Relaxed structures from a DFT study of interstitial As in HfO2 (Pca21)

They can include metastable forms and reference structures, such as a clean host or a free molecule. Learned potentials proposed many of the starting structures, and made any amorphous part.

A periodic cell (AsHf32O64, charge +5), relaxed in r2SCAN:
97
Lattice="10.4923 0 0 5.2462 -10.0601 0 5.2462 0 -10.1175" pbc="T T T"
Hf 10.601 -8.93 -10.103
Hf 15.849 -8.932 -10.113
Hf 10.611 -3.789 -10.107
Hf 8.021 -1.195 -10.114
Hf 13.298 -1.25 -10.102
Hf 15.959 -3.868 -9.943
O 9.834 -5.276 -8.991
O 14.513 -10.023 -8.824
O 19.758 -9.952 -8.777
O 7.181 -4.941 -8.759
O 11.908 -0.418 -8.787
O 6.598 -0.332 -8.811
O 13.826 -7.588 -8.636
O 15.174 -5.52 -8.498
O 13.927 -2.357 -8.453
O 8.691 -2.347 -8.512
O 16.509 -8.106 -8.449
O 11.147 -7.915 -8.424
O 12.648 -5.396 -8.382
O 8.355 -7.216 -8.252
O 11.224 -2.962 -8.327
O 5.955 -2.856 -8.246
Hf 12.843 -9.082 -7.652
Hf 18.192 -9.089 -7.606
Hf 10.315 -1.25 -7.561
Hf 16.88 -6.391 -7.538
Hf 5.032 -1.267 -7.461
Hf 10.466 -6.282 -7.392
As 13.968 -6.325 -7.407
Hf 7.726 -3.517 -7.23
Hf 12.87 -3.533 -7.224
O 12.644 -7.242 -6.43
O 15.165 -7.159 -6.363
O 16.762 -10.049 -6.308
O 11.535 -9.91 -6.251
O 14.172 -9.859 -6.266
O 8.9 -4.966 -6.282
O 8.938 -10.015 -6.209
O 14.007 -4.996 -6.21
O 11.462 -4.959 -6.11
O 6.396 -4.948 -6.113
O 7.113 -7.669 -5.988
O 14.528 -2.494 -5.968
O 9.295 -2.371 -6.013
O 11.897 -2.458 -5.857
O 9.757 -7.279 -5.777
O 6.677 -2.39 -5.843
Hf 15.796 -8.757 -5.061
Hf 10.449 -8.875 -4.878
Hf 5.288 -3.769 -4.906
Hf 10.414 -3.723 -4.922
Hf 13.121 -1.155 -4.91
Hf 7.94 -1.045 -4.943
Hf 8.031 -6.23 -4.834
Hf 12.998 -6.168 -4.664
O 14.541 -9.892 -3.771
O 14.474 -4.912 -3.754
O 11.837 -0.053 -3.779
O 9.229 -9.938 -3.709
O 6.61 -0.056 -3.698
O 11.531 -7.558 -3.631
O 6.687 -5.132 -3.63
O 11.842 -5.021 -3.569
O 9.278 -4.893 -3.643
O 6.164 -7.673 -3.492
O 14.084 -7.378 -3.487
O 8.628 -2.259 -3.389
O 8.811 -7.365 -3.308
O 11.264 -2.691 -3.317
O 3.386 -2.242 -3.338
O 5.991 -2.79 -3.249
Hf 7.677 -8.888 -2.497
Hf 5.156 -6.194 -2.498
Hf 10.303 -1.169 -2.47
Hf 13.005 -8.844 -2.44
Hf 10.405 -6.186 -2.401
Hf 7.736 -3.812 -2.409
Hf 12.941 -3.746 -2.377
Hf 5.085 -1.17 -2.446
O 3.86 -4.828 -1.265
O 9.029 -9.903 -1.236
O 14.286 -9.929 -1.223
O 1.181 -0.182 -1.246
O 6.438 -0.159 -1.218
O 6.47 -5.234 -1.084
O 11.716 -5.228 -1.075
O 9.101 -4.864 -1.091
O 7.034 -7.856 -0.855
O 12.33 -7.781 -0.864
O 4.455 -7.349 -0.904
O 9.711 -7.324 -0.852
O 7.065 -2.812 -0.757
O 9.735 -2.291 -0.791
O 4.413 -2.241 -0.84
O 12.285 -2.817 -0.706
Hf 8.035 -6.318 -0.111
Hf 13.437 -6.193 -0.002

A periodic cell (AsHf32O64, charge +5), relaxed in HSE06:
97
Lattice="10.4923 0 0 5.2462 -10.0601 0 5.2462 0 -10.1175" pbc="T T T"
Hf 10.674 -8.866 -10.075
Hf 13.16 -5.947 -10.098
Hf 10.668 -3.772 -10.114
As 13.911 -8.698 -9.953
Hf 13.497 -1.252 -10.032
Hf 16.696 -8.822 -9.911
O 15.045 -9.794 -9.069
O 12.634 -9.666 -9.121
O 15.145 -0.192 -8.914
O 17.814 -9.983 -8.753
O 17.169 -5.176 -8.825
O 11.867 -5.141 -8.803
O 14.505 -4.928 -8.839
O 9.288 -4.763 -8.821
O 13.838 -7.44 -8.635
O 8.649 -7.257 -8.473
O 6.098 -2.734 -8.508
O 11.262 -2.717 -8.377
O 11.237 -7.811 -8.253
O 13.925 -2.309 -8.273
O 8.588 -2.102 -8.331
O 16.614 -7.766 -8.147
Hf 10.254 -6.194 -7.579
Hf 15.6 -6.154 -7.554
Hf 7.702 -3.83 -7.578
Hf 12.89 -3.832 -7.506
Hf 10.32 -1.194 -7.504
Hf 5.103 -1.4 -7.371
Hf 12.894 -8.614 -7.175
Hf 18.336 -8.629 -7.204
O 14.245 -9.941 -6.37
O 6.411 -0.075 -6.404
O 9.033 -10.01 -6.264
O 6.412 -5.203 -6.289
O 11.628 -5.219 -6.291
O 9.014 -4.868 -6.277
O 14.309 -4.863 -6.306
O 11.623 -0.086 -6.331
O 14.635 -7.399 -6.107
O 9.446 -7.416 -5.989
O 6.944 -2.74 -5.938
O 9.672 -2.234 -5.854
O 12.283 -2.84 -5.805
O 17.43 -7.784 -5.575
O 12.116 -7.743 -5.593
O 4.396 -2.267 -5.647
Hf 15.754 -8.888 -5.069
Hf 7.966 -1.209 -5.077
Hf 10.516 -8.935 -4.999
Hf 7.992 -6.145 -4.95
Hf 13.229 -6.125 -4.998
Hf 5.374 -3.883 -4.975
Hf 10.577 -3.865 -5.024
Hf 13.181 -1.235 -4.994
O 14.422 -9.895 -3.824
O 11.813 -5.258 -3.763
O 9.256 -4.883 -3.75
O 14.448 -4.837 -3.784
O 6.553 -0.234 -3.845
O 11.759 -0.206 -3.845
O 9.163 -9.889 -3.731
O 6.612 -5.19 -3.739
O 13.862 -7.241 -3.366
O 8.553 -2.211 -3.353
O 11.186 -2.841 -3.303
O 11.135 -7.962 -3.215
O 5.874 -7.9 -3.208
O 8.577 -7.24 -3.248
O 5.94 -2.843 -3.211
O 3.282 -2.153 -3.181
Hf 7.572 -8.928 -2.681
Hf 12.947 -8.927 -2.611
Hf 12.889 -3.865 -2.562
Hf 10.341 -6.265 -2.527
Hf 5.036 -6.198 -2.5
Hf 7.704 -3.812 -2.489
Hf 5.074 -1.171 -2.501
Hf 10.278 -1.166 -2.538
O 9.096 -4.949 -1.259
O 3.85 -4.774 -1.277
O 1.139 -0.174 -1.266
O 8.84 -9.843 -1.205
O 14.317 -9.85 -1.235
O 11.671 -5.273 -1.24
O 6.446 -5.183 -1.241
O 6.511 -0.2 -1.238
O 12.592 -7.704 -0.937
O 9.772 -2.298 -0.859
O 12.354 -2.956 -0.791
O 7.334 -7.844 -0.725
O 4.65 -7.128 -0.702
O 7.201 -2.869 -0.686
O 4.496 -2.128 -0.73
O 9.846 -7.569 -0.567
Hf 13.367 -6.077 -0.008
Hf 10.654 -3.912 -0.011
Hf 2.725 -1.409 -0.014

A periodic cell (AsHf32O64, charge +4, net moment 1 μB), relaxed in HSE06:
97
Lattice="10.4923 0 0 5.2462 -10.0601 0 5.2462 0 -10.1175" pbc="T T T"
Hf 15.817 -8.859 -10.107
Hf 10.575 -8.826 -10.1
Hf 13.244 -6.157 -10.064
Hf 18.489 -6.162 -10.066
Hf 10.626 -3.915 -10.05
Hf 15.86 -3.917 -10.045
Hf 7.903 -1.15 -10.025
O 19.648 -9.842 -8.921
O 11.792 -0.204 -8.896
O 14.421 -9.832 -8.822
O 11.85 -5.194 -8.849
O 17.094 -5.202 -8.847
O 14.474 -4.851 -8.834
O 9.218 -4.826 -8.842
O 6.53 -0.167 -8.844
O 5.947 -2.812 -8.363
O 11.166 -7.885 -8.299
O 16.403 -7.923 -8.321
O 8.58 -7.2 -8.34
O 13.793 -7.214 -8.305
O 11.172 -2.851 -8.296
O 13.744 -2.138 -8.317
O 8.51 -2.105 -8.21
Hf 4.969 -1.124 -7.702
Hf 12.889 -8.885 -7.563
Hf 18.181 -8.908 -7.611
Hf 15.548 -6.27 -7.595
Hf 10.305 -6.184 -7.603
Hf 7.68 -3.825 -7.577
Hf 12.92 -3.824 -7.556
Hf 10.331 -1.122 -7.628
O 6.486 -5.309 -6.37
O 6.31 -0.102 -6.376
O 9.069 -9.865 -6.329
O 11.743 -5.233 -6.341
O 14.334 -4.873 -6.347
O 9.125 -4.771 -6.336
O 11.744 -0.194 -6.329
O 14.424 -9.855 -6.187
O 7.247 -7.8 -5.892
O 12.388 -7.85 -5.832
O 15.085 -7.186 -5.751
O 9.797 -7.101 -5.808
O 7.142 -3.027 -5.753
O 4.699 -2.231 -5.817
O 9.914 -2.153 -5.757
O 12.493 -2.876 -5.746
Hf 13.306 -6.234 -5.076
Hf 8.078 -6.13 -5.103
Hf 5.359 -4.126 -5.138
Hf 10.736 -3.935 -5.068
Hf 16.199 -8.762 -5.025
Hf 10.689 -8.668 -5.021
Hf 13.422 -1.182 -5.009
Hf 6.436 -1.415 -4.843
As 8.976 -1.026 -4.82
O 12.646 -9.921 -3.955
O 4.835 -0.326 -3.964
O 7.333 -9.837 -3.892
O 11.89 -5.261 -3.8
O 6.646 -5.206 -3.8
O 14.495 -4.851 -3.778
O 9.274 -4.814 -3.788
O 10.069 -0.191 -3.823
O 8.68 -7.246 -3.399
O 5.949 -2.797 -3.388
O 13.875 -7.231 -3.322
O 11.236 -2.862 -3.348
O 8.654 -2.157 -3.288
O 11.216 -7.87 -3.212
O 6.004 -7.812 -3.196
O 3.332 -2.191 -3.152
Hf 7.694 -3.867 -2.553
Hf 5.042 -6.182 -2.501
Hf 10.299 -6.172 -2.524
Hf 12.904 -3.876 -2.543
Hf 7.744 -8.663 -2.332
Hf 12.981 -8.708 -2.341
Hf 10.496 -1.442 -2.153
Hf 5.011 -1.413 -2.134
O 9.028 -9.955 -1.269
O 14.3 -9.961 -1.325
O 6.447 -5.173 -1.267
O 9.03 -4.838 -1.265
O 6.392 -0.094 -1.318
O 11.672 -5.183 -1.246
O 3.8 -4.815 -1.242
O 1.184 -0.065 -1.249
O 6.844 -2.67 -0.957
O 12.096 -2.644 -0.916
O 4.371 -7.257 -0.826
O 9.601 -7.282 -0.845
O 7.016 -7.778 -0.624
O 12.27 -7.81 -0.64
O 9.538 -2.306 -0.623
O 4.295 -2.279 -0.487
Hf 7.91 -1.141 -0.04

A periodic cell (AsHf32O64, charge +3), relaxed in HSE06:
97
Lattice="10.4923 0 0 5.2462 -10.0601 0 5.2462 0 -10.1175" pbc="T T T"
Hf 15.817 -8.842 -10.114
Hf 13.244 -6.158 -10.065
Hf 18.495 -6.163 -10.065
Hf 10.63 -3.926 -10.051
Hf 7.89 -1.157 -10.051
Hf 15.872 -3.906 -10.037
O 14.421 -9.836 -8.873
O 19.661 -9.843 -8.917
O 6.533 -0.174 -8.858
O 11.815 -0.189 -8.914
O 11.853 -5.205 -8.838
O 17.102 -5.202 -8.844
O 9.225 -4.831 -8.832
O 14.477 -4.85 -8.828
O 11.162 -7.897 -8.304
O 16.402 -7.936 -8.304
O 8.577 -7.193 -8.322
O 13.797 -7.213 -8.303
O 11.194 -2.86 -8.311
O 5.957 -2.826 -8.332
O 13.745 -2.125 -8.282
O 8.515 -2.099 -8.212
Hf 4.992 -1.129 -7.686
Hf 10.368 -1.118 -7.694
Hf 12.889 -8.886 -7.59
Hf 18.201 -8.913 -7.609
Hf 15.555 -6.272 -7.593
Hf 10.31 -6.202 -7.585
Hf 7.691 -3.824 -7.567
Hf 12.934 -3.827 -7.556
O 6.495 -5.325 -6.374
O 11.785 -0.215 -6.355
O 6.356 -0.136 -6.372
O 9.101 -9.858 -6.33
O 14.515 -9.783 -6.303
O 11.749 -5.231 -6.339
O 14.344 -4.879 -6.349
O 9.135 -4.782 -6.334
O 7.259 -7.814 -5.881
O 12.407 -7.846 -5.854
O 9.816 -7.109 -5.772
O 4.735 -2.227 -5.805
O 9.999 -2.156 -5.844
O 15.097 -7.167 -5.726
O 7.153 -3.071 -5.726
O 12.532 -2.902 -5.728
Hf 13.305 -6.229 -5.074
Hf 8.08 -6.136 -5.094
Hf 5.369 -4.12 -5.139
Hf 10.738 -3.93 -5.076
Hf 16.196 -8.783 -5.048
Hf 10.736 -8.699 -4.989
Hf 13.442 -1.188 -5.022
As 8.958 -1.007 -5.048
Hf 6.511 -1.429 -4.788
O 4.801 -0.344 -3.978
O 7.299 -9.859 -3.912
O 12.479 -9.791 -3.943
O 9.995 -0.221 -3.915
O 11.882 -5.252 -3.802
O 6.623 -5.227 -3.802
O 9.264 -4.801 -3.794
O 14.487 -4.84 -3.781
O 5.926 -2.806 -3.361
O 8.618 -7.211 -3.346
O 13.841 -7.203 -3.297
O 11.216 -2.865 -3.347
O 5.949 -7.848 -3.191
O 11.157 -7.821 -3.18
O 3.308 -2.186 -3.143
O 8.588 -2.178 -3.1
Hf 5.034 -6.181 -2.508
Hf 10.277 -6.138 -2.516
Hf 7.683 -3.861 -2.539
Hf 12.895 -3.876 -2.541
Hf 7.698 -8.683 -2.352
Hf 12.937 -8.711 -2.365
Hf 10.393 -1.439 -2.224
Hf 4.986 -1.399 -2.148
O 9.007 -9.944 -1.297
O 14.278 -9.927 -1.333
O 6.437 -5.203 -1.252
O 1.149 -0.091 -1.276
O 6.373 -0.106 -1.309
O 11.671 -5.189 -1.246
O 3.798 -4.81 -1.244
O 9.03 -4.806 -1.244
O 6.871 -2.706 -0.895
O 12.133 -2.688 -0.892
O 4.399 -7.231 -0.795
O 9.625 -7.242 -0.806
O 7.036 -7.806 -0.613
O 12.282 -7.814 -0.617
O 4.313 -2.265 -0.481
O 9.609 -2.241 -0.539
Hf 5.322 -8.843 -0.002
Hf 7.923 -1.145 -0.046

A periodic cell (AsHf32O64, charge +2, net moment 1 μB), relaxed in HSE06:
97
Lattice="10.4923 0 0 5.2462 -10.0601 0 5.2462 0 -10.1175" pbc="T T T"
Hf 8.05 -1.172 -10.091
Hf 13.23 -1.16 -10.113
O 19.697 -9.836 -8.856
O 11.821 -5.2 -8.898
O 17.128 -5.177 -8.893
O 9.22 -4.798 -8.874
O 14.488 -4.67 -8.913
O 6.414 -0.259 -8.884
O 14.613 -9.899 -8.837
O 11.887 -0.131 -8.84
O 11.022 -7.784 -8.541
O 8.441 -7.15 -8.29
O 13.712 -6.834 -8.259
O 5.917 -2.907 -8.263
O 11.177 -2.898 -8.334
O 13.71 -2.154 -8.284
O 8.545 -2.116 -8.278
O 16.193 -7.876 -8.225
Hf 15.627 -5.9 -7.666
As 11.898 -9.056 -7.579
Hf 10.237 -6.123 -7.605
Hf 12.906 -3.908 -7.604
Hf 7.705 -3.81 -7.571
Hf 4.918 -1.276 -7.586
Hf 18.198 -8.897 -7.547
Hf 10.374 -1.286 -7.536
Hf 14.303 -8.46 -7.391
O 9.048 -9.91 -6.309
O 11.702 -5.26 -6.347
O 6.483 -5.215 -6.326
O 9.082 -4.857 -6.333
O 14.357 -4.849 -6.339
O 11.723 -0.218 -6.296
O 14.449 -9.997 -6.165
O 6.412 -0.428 -6.235
O 15.06 -7.284 -5.877
O 9.794 -7.232 -5.827
O 12.382 -2.894 -5.794
O 9.776 -2.265 -5.788
O 4.487 -2.231 -5.769
O 12.475 -7.951 -5.668
O 7.171 -7.924 -5.722
O 7.187 -2.921 -5.723
Hf 8.055 -6.229 -5.053
Hf 13.265 -6.206 -5.053
Hf 10.648 -8.912 -5.021
Hf 5.426 -3.863 -5.033
Hf 10.665 -3.908 -5.045
Hf 8.05 -1.237 -4.998
Hf 13.279 -1.224 -5.041
Hf 16.013 -8.959 -4.897
O 9.288 -9.903 -3.778
O 6.643 -5.256 -3.807
O 11.903 -5.253 -3.802
O 9.275 -4.876 -3.803
O 14.509 -4.856 -3.814
O 6.671 -0.203 -3.776
O 11.932 -0.219 -3.751
O 14.549 -9.908 -3.725
O 8.59 -7.219 -3.254
O 13.849 -7.222 -3.3
O 5.97 -7.912 -3.183
O 11.181 -7.917 -3.212
O 5.947 -2.879 -3.245
O 11.196 -2.894 -3.24
O 3.334 -2.19 -3.237
O 8.589 -2.207 -3.22
Hf 12.951 -8.889 -2.555
Hf 7.737 -8.889 -2.486
Hf 5.062 -6.193 -2.545
Hf 10.317 -6.215 -2.513
Hf 7.692 -3.886 -2.54
Hf 12.949 -3.868 -2.538
Hf 5.077 -1.197 -2.524
Hf 10.327 -1.223 -2.492
O 14.298 -9.883 -1.27
O 6.454 -5.226 -1.292
O 11.718 -5.217 -1.28
O 3.849 -4.827 -1.285
O 9.09 -4.835 -1.29
O 1.229 -0.204 -1.263
O 6.47 -0.211 -1.274
O 9.104 -9.86 -1.233
O 4.472 -7.194 -0.783
O 7.141 -7.893 -0.721
O 12.387 -7.889 -0.713
O 9.754 -7.194 -0.686
O 7.143 -2.867 -0.736
O 1.92 -2.834 -0.718
O 4.516 -2.146 -0.699
O 9.77 -2.132 -0.675
Hf 5.312 -8.911 -0.145
Hf 10.685 -8.908 -0.076
Hf 10.666 -3.82 -0.054
Hf 7.985 -6.174 -0.047
Hf 13.268 -6.188 -0.025
Hf 5.404 -3.862 -0.041

A periodic cell (AsHf32O64, charge +1), relaxed in HSE06:
97
Lattice="10.4923 0 0 5.2462 -10.0601 0 5.2462 0 -10.1175" pbc="T T T"
Hf 8.035 -1.156 -10.082
Hf 13.24 -1.155 -10.098
O 19.688 -9.795 -8.866
O 17.128 -5.182 -8.885
O 11.854 -5.15 -8.894
O 9.229 -4.795 -8.872
O 14.507 -4.666 -8.898
O 6.406 -0.236 -8.922
O 14.563 -9.882 -8.815
O 11.873 -0.141 -8.832
O 11.052 -7.652 -8.701
O 8.436 -7.145 -8.281
O 13.734 -6.843 -8.297
O 5.935 -2.885 -8.25
O 11.195 -2.876 -8.325
O 8.55 -2.126 -8.281
O 13.747 -2.128 -8.277
O 16.17 -7.914 -8.193
Hf 15.623 -5.953 -7.665
As 11.695 -8.955 -7.605
Hf 10.241 -6.109 -7.607
Hf 12.939 -3.879 -7.601
Hf 7.698 -3.81 -7.56
Hf 18.191 -8.901 -7.548
Hf 10.367 -1.265 -7.543
Hf 4.975 -1.207 -7.55
Hf 14.129 -8.484 -7.334
O 9.03 -9.936 -6.292
O 6.482 -5.251 -6.327
O 11.71 -5.268 -6.349
O 9.088 -4.864 -6.333
O 14.36 -4.87 -6.339
O 11.743 -0.242 -6.298
O 14.499 -10.02 -6.15
O 6.459 -0.58 -6.133
O 15.038 -7.296 -5.883
O 9.807 -7.236 -5.834
O 12.393 -2.915 -5.776
O 4.478 -2.265 -5.77
O 9.781 -2.283 -5.801
O 12.546 -7.964 -5.671
O 7.177 -7.934 -5.72
O 7.231 -3.003 -5.679
Hf 10.696 -8.973 -5.094
Hf 8.069 -6.238 -5.058
Hf 13.269 -6.195 -5.042
Hf 5.436 -3.877 -5.04
Hf 10.667 -3.913 -5.049
Hf 8.043 -1.252 -5
Hf 13.286 -1.243 -5.036
Hf 16.013 -8.97 -4.926
O 9.309 -9.908 -3.791
O 6.649 -5.268 -3.801
O 11.907 -5.244 -3.793
O 9.282 -4.881 -3.8
O 14.514 -4.851 -3.809
O 11.931 -0.225 -3.767
O 14.546 -9.903 -3.724
O 6.686 -0.198 -3.733
O 11.194 -7.903 -3.25
O 8.593 -7.218 -3.257
O 13.844 -7.21 -3.294
O 5.964 -7.915 -3.207
O 5.943 -2.877 -3.243
O 11.197 -2.89 -3.244
O 3.335 -2.183 -3.213
O 8.59 -2.217 -3.204
Hf 5.063 -6.197 -2.551
Hf 7.744 -8.898 -2.52
Hf 12.939 -8.874 -2.544
Hf 10.322 -6.228 -2.516
Hf 7.69 -3.89 -2.54
Hf 12.947 -3.861 -2.527
Hf 5.089 -1.185 -2.515
Hf 10.318 -1.223 -2.503
O 14.29 -9.891 -1.274
O 6.437 -5.216 -1.285
O 11.71 -5.209 -1.272
O 3.847 -4.818 -1.277
O 9.077 -4.837 -1.284
O 1.231 -0.204 -1.29
O 9.095 -9.852 -1.23
O 6.459 -0.193 -1.246
O 7.141 -7.882 -0.789
O 4.438 -7.207 -0.825
O 12.363 -7.876 -0.699
O 9.754 -7.19 -0.689
O 7.146 -2.853 -0.738
O 1.922 -2.831 -0.71
O 4.521 -2.128 -0.682
O 9.775 -2.131 -0.678
Hf 5.318 -8.905 -0.189
Hf 7.969 -6.179 -0.05
Hf 10.66 -8.9 -0.039
Hf 13.267 -6.182 -0.022
Hf 5.411 -3.842 -0.03
Hf 10.665 -3.812 -0.032

A periodic cell (AsHf32O64, net moment 1 μB), relaxed in HSE06:
97
Lattice="10.4923 0 0 5.2462 -10.0601 0 5.2462 0 -10.1175" pbc="T T T"
Hf 18.532 -6.193 -10.073
Hf 10.711 -3.86 -10.038
As 10.982 -7.244 -9.215
O 19.777 -9.846 -8.965
O 14.528 -9.842 -8.9
O 12.183 -4.884 -8.947
O 11.901 -0.175 -8.909
O 6.637 -0.132 -8.934
O 17.186 -5.199 -8.845
O 14.651 -4.866 -8.842
O 9.266 -4.727 -8.754
O 13.839 -2.122 -8.367
O 16.419 -7.894 -8.32
O 13.756 -7.183 -8.268
O 5.955 -2.82 -8.324
O 11.203 -2.792 -8.268
O 8.556 -2.09 -8.274
O 8.506 -7.142 -8.202
Hf 18.181 -8.887 -7.629
Hf 15.597 -6.193 -7.574
Hf 7.673 -3.794 -7.591
Hf 5.084 -1.119 -7.645
Hf 10.336 -1.132 -7.612
Hf 12.981 -8.908 -7.547
Hf 13.025 -3.763 -7.542
O 11.13 -7.917 -7.359
Hf 10.123 -6.075 -7.234
O 9.121 -9.828 -6.398
O 14.368 -9.849 -6.368
O 6.522 -0.246 -6.369
O 11.744 -0.169 -6.382
O 6.433 -5.186 -6.312
O 11.701 -5.172 -6.303
O 14.332 -4.827 -6.305
O 8.973 -4.74 -6.192
O 4.516 -2.16 -5.862
O 7.183 -7.887 -5.789
O 15.069 -7.161 -5.762
O 7.136 -2.839 -5.768
O 12.403 -2.824 -5.727
O 9.811 -2.122 -5.75
O 12.611 -8.018 -5.472
O 9.731 -7.067 -5.471
Hf 10.721 -8.832 -5.15
Hf 15.917 -8.881 -5.1
Hf 5.398 -3.814 -5.066
Hf 8.032 -1.155 -5.096
Hf 13.314 -1.134 -5.093
Hf 7.939 -6.193 -4.952
Hf 13.318 -6.19 -5.016
Hf 10.67 -3.806 -5.001
O 14.506 -9.855 -3.866
O 9.302 -9.848 -3.879
O 11.869 -0.205 -3.885
O 6.605 -5.187 -3.759
O 11.912 -5.217 -3.779
O 14.53 -4.82 -3.769
O 6.627 -0.194 -3.843
O 9.263 -4.801 -3.746
O 5.959 -7.899 -3.305
O 5.953 -2.843 -3.271
O 3.338 -2.154 -3.268
O 8.575 -2.185 -3.293
O 11.154 -7.902 -3.211
O 8.523 -7.126 -3.154
O 13.835 -7.141 -3.185
O 11.225 -2.908 -3.202
Hf 10.301 -1.224 -2.665
Hf 7.752 -8.906 -2.617
Hf 12.912 -8.851 -2.616
Hf 5.097 -1.147 -2.569
Hf 5.103 -6.208 -2.531
Hf 10.326 -6.178 -2.534
Hf 7.69 -3.851 -2.516
Hf 12.999 -3.868 -2.494
O 14.298 -9.941 -1.424
O 1.364 -0.4 -1.44
O 9.149 -9.865 -1.321
O 11.738 -5.231 -1.256
O 6.485 -0.164 -1.316
O 6.476 -5.253 -1.242
O 3.884 -4.893 -1.211
O 9.109 -4.783 -1.246
O 7.235 -8.003 -0.889
O 4.568 -7.32 -0.779
O 7.157 -2.821 -0.781
O 12.462 -7.889 -0.71
O 9.832 -7.161 -0.701
O 1.999 -2.918 -0.665
O 4.584 -2.167 -0.72
O 9.848 -2.102 -0.731
Hf 5.423 -9.278 -0.306
Hf 8.015 -1.168 -0.062
Hf 10.682 -8.874 -0.046
Hf 8.093 -6.2 -0.003
Hf 10.688 -3.843 -0.01
Hf 2.875 -1.187 -0.034

A periodic cell (AsHf32O64, charge -1), relaxed in HSE06:
97
Lattice="10.4923 0 0 5.2462 -10.0601 0 5.2462 0 -10.1175" pbc="T T T"
Hf 13.149 -6.254 -10.098
Hf 18.558 -6.248 -10.101
Hf 10.671 -3.859 -10.077
Hf 15.899 -3.851 -10.097
Hf 8.016 -1.18 -10.087
O 6.319 -0.694 -9.194
O 11.034 -7.158 -9.117
O 19.565 -9.828 -8.942
O 17.167 -5.253 -8.851
O 11.795 -0.231 -8.872
O 14.446 -9.837 -8.762
O 12.013 -5.008 -8.849
O 9.255 -4.811 -8.834
O 14.56 -4.779 -8.843
O 16.374 -7.931 -8.264
O 13.841 -7.031 -8.317
O 11.215 -2.857 -8.259
O 8.575 -2.169 -8.289
O 13.827 -2.132 -8.317
O 8.521 -7.167 -8.221
O 5.906 -2.988 -8.169
As 11.278 -8.466 -7.821
Hf 18.169 -8.928 -7.616
Hf 15.637 -6.105 -7.641
Hf 7.687 -3.846 -7.573
Hf 13.025 -3.822 -7.562
Hf 10.345 -1.225 -7.577
Hf 5.085 -1.12 -7.644
Hf 10.245 -6.114 -7.479
Hf 13.641 -8.602 -7.168
O 11.809 -0.254 -6.353
O 9.119 -9.877 -6.329
O 6.479 -5.264 -6.286
O 11.747 -5.253 -6.299
O 14.395 -4.875 -6.306
O 9.069 -4.826 -6.281
O 6.602 -0.239 -6.345
O 14.566 -10.034 -6.155
O 14.956 -7.373 -5.961
O 7.197 -7.919 -5.759
O 9.81 -2.258 -5.763
O 4.572 -2.183 -5.777
O 7.199 -2.907 -5.73
O 12.452 -2.911 -5.718
O 9.822 -7.095 -5.567
O 12.572 -7.968 -5.431
Hf 10.711 -8.879 -5.064
Hf 13.348 -1.205 -5.073
Hf 16.034 -8.96 -5.012
Hf 8.038 -6.218 -4.996
Hf 13.287 -6.135 -4.992
Hf 5.446 -3.851 -5.049
Hf 10.68 -3.889 -5.011
Hf 8.047 -1.218 -5.018
O 9.318 -9.888 -3.803
O 6.657 -5.217 -3.76
O 14.54 -4.835 -3.783
O 6.678 -0.195 -3.78
O 11.935 -0.228 -3.85
O 14.549 -9.867 -3.747
O 11.913 -5.233 -3.748
O 9.283 -4.84 -3.747
O 5.984 -7.883 -3.312
O 13.828 -7.163 -3.283
O 8.553 -7.191 -3.195
O 5.953 -2.863 -3.248
O 11.208 -2.894 -3.22
O 3.336 -2.176 -3.22
O 8.564 -2.209 -3.248
O 11.17 -7.926 -3.148
Hf 7.735 -8.929 -2.558
Hf 12.968 -8.85 -2.521
Hf 5.059 -6.236 -2.522
Hf 10.29 -6.23 -2.467
Hf 7.698 -3.881 -2.493
Hf 12.955 -3.856 -2.478
Hf 5.096 -1.185 -2.51
Hf 10.303 -1.216 -2.532
O 1.228 -0.198 -1.413
O 14.301 -9.966 -1.295
O 6.459 -0.186 -1.267
O 9.094 -9.884 -1.243
O 6.401 -5.258 -1.23
O 11.693 -5.235 -1.232
O 3.839 -4.884 -1.239
O 9.024 -4.886 -1.228
O 14.832 -7.388 -0.971
O 7.164 -7.959 -0.836
O 9.743 -2.232 -0.761
O 12.351 -7.908 -0.661
O 9.737 -7.207 -0.665
O 1.935 -2.894 -0.692
O 7.126 -2.869 -0.741
O 4.549 -2.185 -0.706
Hf 5.392 -8.976 -0.127
Hf 10.623 -8.903 -0.002
Hf 7.993 -1.174 -0.017
